Relaxed structures: W2S3Te

One point defect at a time was put into W2S3Te: S vacancy (site 2 of 3); Te-on-W antisite (next to 5 S and 1 Te). The perfect cell has 24 atoms. Its lattice was held, and the atoms relaxed.

W2S3Te (P2/m), relaxed in rVV10:
{"group": "P2/m", "cell": {"a": 5.683, "b": 3.308, "c": 13.11, "beta": 92.56}, "sites": [["S", "2m", 0.3213, 0, 0.8811], ["S", "2n", 0.181, 0.5, 0.1138], ["S", "2n", 0.2035, 0.5, 0.3524], ["Te", "2m", 0.2925, 0, 0.6143], ["W", "2m", 0.3528, 0, 0.2346], ["W", "2n", 0.1367, 0.5, 0.7658]]}

A neutral S vacancy (site 2 of 3) in W2S3Te (P2/m), 24-atom cell, relaxed in r2SCAN+D3(BJ):
23
Lattice="-5.599 -3.2564 -0.1191 5.599 -3.2564 0.1191 0.2802 -3.2564 13.0215" pbc="T T T"
S -1.002 -4.891 1.479
S -1.002 -1.622 1.479
S 1.82 -3.256 1.609
W -1.979 -3.256 3.006
W 0.84 -4.939 3.061
W 3.678 -3.256 3.122
W 0.84 -1.573 3.061
S -1.036 -4.851 4.526
S 4.563 -4.918 4.645
Te 1.738 -6.513 5.05
Te 1.704 -3.256 4.991
Te -1.457 -6.513 7.996
Te -1.457 -3.256 7.998
S -4.268 -4.885 8.358
S 1.331 -4.885 8.477
W -3.395 -6.513 9.897
W -0.537 -8.141 9.963
W 2.203 -6.513 10.018
W -0.537 -4.884 9.963
S -1.537 -6.513 11.429
S 4.063 -6.513 11.55
S 1.278 -8.144 11.556
S 1.278 -4.882 11.556

A neutral S vacancy (site 2 of 3) in W2S3Te (P2/m), 24-atom cell, relaxed in rVV10:
23
Lattice="-5.6813 -3.3076 -0.1252 5.6813 -3.3076 0.1252 0.2967 -3.3076 13.107" pbc="T T T"
S -1.017 -4.967 1.467
S -1.017 -1.648 1.467
S 1.846 -3.308 1.603
W -2.017 -3.308 3.014
W 0.854 -5.021 3.074
W 3.731 -3.308 3.136
W 0.854 -1.594 3.074
S -1.055 -4.929 4.558
S 4.626 -4.994 4.683
Te 1.728 -3.308 5.043
Te 1.759 -6.615 5.112
Te -1.462 -6.615 8.026
Te -1.462 -3.308 8.029
S -4.315 -4.962 8.402
S 1.366 -4.961 8.527
W -0.531 -8.269 10.034
W -3.431 -6.615 9.964
W -0.531 -4.961 10.034
W 2.249 -6.615 10.091
S -1.547 -6.615 11.521
S 4.135 -6.615 11.647
S 1.31 -8.272 11.653
S 1.31 -4.959 11.653

A neutral Te-on-W antisite (next to 5 S and 1 Te) in W2S3Te (P2/m), 24-atom cell, spin-polarized, relaxed in r2SCAN+D3(BJ):
24
Lattice="-5.599 -3.2564 -0.1191 5.599 -3.2564 0.1191 0.2802 -3.2564 13.0215" pbc="T T T"
S -0.977 -4.868 1.491
S -3.762 -3.252 1.492
S -0.977 -1.635 1.491
S 1.831 -3.252 1.606
W -1.909 -3.252 3.031
W 0.839 -4.88 3.077
W 3.696 -3.252 3.13
W 0.839 -1.623 3.077
S -1.032 -4.887 4.557
S 4.567 -4.873 4.676
Te 1.767 -3.252 5.038
Te 1.749 -6.508 5.052
Te -1.185 -3.252 7.695
Te -1.584 -6.508 8.03
S -4.428 -4.915 8.329
S 1.171 -4.845 8.448
W -3.561 -6.508 9.87
W -0.668 -8.229 9.952
W -0.668 -4.787 9.952
Te 2.505 -6.508 10.224
S -1.642 -6.508 11.349
S 1.103 -8.227 11.581
S 1.103 -4.789 11.581
S 4.245 -6.508 11.886

A neutral Te-on-W antisite (next to 5 S and 1 Te) in W2S3Te (P2/m), 24-atom cell, spin-polarized, relaxed in rVV10:
24
Lattice="-5.6813 -3.3076 -0.1252 5.6813 -3.3076 0.1252 0.2967 -3.3076 13.107" pbc="T T T"
S -1.009 -4.941 1.484
S -3.834 -3.303 1.484
S -1.009 -1.664 1.484
S 1.841 -3.303 1.602
W -1.957 -3.303 3.047
W 0.833 -4.956 3.094
W 3.732 -3.303 3.147
W 0.833 -1.649 3.094
S -1.068 -4.965 4.592
S 4.613 -4.948 4.717
Te 1.75 -6.61 5.112
Te 1.773 -3.303 5.096
Te -1.238 -3.303 7.69
Te -1.568 -6.61 8.065
S -4.452 -4.997 8.374
S 1.229 -4.916 8.499
W -3.584 -6.61 9.933
W -0.63 -8.382 10.019
W -0.63 -4.838 10.019
Te 2.582 -6.61 10.292
S -1.621 -6.61 11.424
S 1.144 -8.37 11.686
S 1.144 -4.85 11.686
S 4.345 -6.61 12.001
